Relaxed structures: V4GaS8

Films of V4GaS8 with (001) faces were cut to different thicknesses. Each has the bulk's composition, and bare surfaces. The in-plane lattice was held at the bulk's, and all atoms relaxed.

The (001) surface of V4GaS8 (F-43m), 4.8 Å film, spin-polarized, relaxed in PBEsol (GPAW):
13
Lattice="6.7765 0 0 0 6.7765 0 0 0 15.64" pbc="T T F"
S 0 1.661 6.421
S 0 5.115 6.421
S 3.388 1.458 6.516
S 3.388 5.319 6.516
V 1.509 0 6.98
V 5.267 0 6.98
Ga 3.388 3.388 7.82
V 0 1.509 8.66
V 0 5.267 8.66
S 1.458 3.388 9.124
S 5.319 3.388 9.124
S 1.661 0 9.219
S 5.115 0 9.219

The (001) surface of V4GaS8 (F-43m), 9.6 Å film, spin-polarized, relaxed in PBEsol (GPAW):
26
Lattice="6.7765 0 0 0 6.7765 0 0 0 20.4317" pbc="T T F"
S 3.388 1.438 6.46
S 3.388 5.338 6.46
S 0 1.672 6.557
S 0 5.105 6.557
V 1.496 0 7.032
V 5.28 0 7.032
Ga 3.388 3.388 7.689
V 0 1.464 8.863
V 0 5.313 8.863
S 1.531 3.388 9.101
S 5.245 3.388 9.101
S 1.734 0 9.219
S 5.042 0 9.219
S 3.388 1.654 11.213
S 3.388 5.122 11.213
S 0 1.857 11.331
S 0 4.92 11.331
V 1.925 3.388 11.568
V 4.852 3.388 11.568
Ga 0 0 12.743
V 3.388 1.892 13.4
V 3.388 4.884 13.4
S 1.717 3.388 13.875
S 5.06 3.388 13.875
S 1.95 0 13.971
S 4.826 0 13.971

The (001) surface of V4GaS8 (F-43m), 14.4 Å film, spin-polarized, relaxed in PBEsol (GPAW):
39
Lattice="6.7765 0 0 0 6.7765 0 0 0 25.2235" pbc="T T F"
S 3.388 1.437 6.457
S 0 1.668 6.546
S 0 5.109 6.546
S 3.388 5.339 6.457
V 1.496 0 7.031
V 5.28 0 7.031
Ga 3.388 3.388 7.684
V 0 1.464 8.852
V 0 5.313 8.852
S 1.545 3.388 9.107
S 5.231 3.388 9.107
S 1.733 0 9.222
S 5.044 0 9.222
S 0 1.879 11.299
S 0 4.897 11.299
S 3.388 1.618 11.371
S 3.388 5.158 11.371
V 1.954 3.388 11.59
V 4.822 3.388 11.59
Ga 0 0 12.612
V 3.388 1.954 13.634
V 3.388 4.822 13.634
S 1.879 0 13.924
S 4.897 0 13.924
S 1.618 3.388 13.853
S 5.158 3.388 13.853
S 0 1.733 16.001
S 0 5.044 16.001
S 3.388 1.545 16.117
S 3.388 5.231 16.117
V 1.464 0 16.371
V 5.313 0 16.371
Ga 3.388 3.388 17.54
V 0 1.496 18.193
V 0 5.28 18.193
S 1.668 0 18.677
S 5.109 0 18.677
S 1.437 3.388 18.766
S 5.339 3.388 18.766
